Relaxed structures: LaFeO3

In LaFeO3, a fraction x of the La atoms was replaced by Lu. Every composition used one cell of 10 atoms with 2 of these sites, and the atoms and the lattice relaxed.

LaFeO3 (R-3c), spin-polarized, relaxed in N12 (VASP) (doubtful):
{"group": "R-3c", "cell": {"a": 5.408, "c": 13.04}, "sites": [["Fe", "6b", 0, 0, 0], ["La", "6a", 0, 0, 0.25], ["O", "18e", 0, 0.4519, 0.25]]}

LaLuFe2O6 (R32), spin-polarized, unstable to distortion according to a learned potential, relaxed in r2SCAN (our DFT code):
{"group": "R32", "cell": {"a": 5.536, "c": 13.243}, "sites": [["Fe", "6c", 0, 0, 0.2502], ["La", "3b", 0, 0, 0.5], ["Lu", "3a", 0, 0, 0], ["O", "9d", 0, 0.392, 0], ["O", "9e", 0, 0.5759, 0.5]]}

LuFeO3 (R-3c), spin-polarized, unstable to distortion according to a learned potential, relaxed in PBEsol (our DFT code) (doubtful):
{"group": "R-3c", "cell": {"a": 5.339, "c": 12.259}, "sites": [["Fe", "6b", 0, 0, 0], ["Lu", "6a", 0, 0, 0.25], ["O", "18e", 0, 0.4064, 0.25]]}
